Relaxed structures: YInV2O8

In YInV2O8, every In atom was replaced by Dy, Er or Bi. Each began in the structure of YInV2O8, and the atoms and the lattice relaxed within its symmetry.

YInV2O8 (I-4), relaxed in PBE (CP2K):
{"group": "I-4", "cell": {"a": 5.018, "c": 11.274}, "sites": [["In", "2c", 0, 0.5, 0.25], ["O", "8g", 0.1497, 0.7452, 0.0811], ["O", "8g", 0.1539, 0.2427, 0.6712], ["V", "2a", 0, 0, 0], ["V", "2d", 0, 0.5, 0.75], ["Y", "2b", 0, 0, 0.5]]}

YBiV2O8 (I-4), relaxed in PBE (CP2K):
{"group": "I-4", "cell": {"a": 5.128, "c": 11.609}, "sites": [["Bi", "2c", 0, 0.5, 0.25], ["O", "8g", 0.1338, 0.2474, 0.6686], ["O", "8g", 0.1484, 0.7482, 0.0764], ["V", "2a", 0, 0, 0], ["V", "2d", 0, 0.5, 0.75], ["Y", "2b", 0, 0, 0.5]]}

DyYV2O8 (I-4), held on the lattice of YInV2O8, spin-polarized, relaxed in PBEsol (VASP):
{"group": "I-4", "cell": {"a": 4.958, "c": 11.017}, "sites": [["Dy", "2c", 0, 0.5, 0.25], ["O", "8g", 0.1492, 0.2457, 0.6677], ["O", "8g", 0.1499, 0.746, 0.0822], ["V", "2a", 0, 0, 0], ["V", "2d", 0, 0.5, 0.75], ["Y", "2b", 0, 0, 0.5]]}
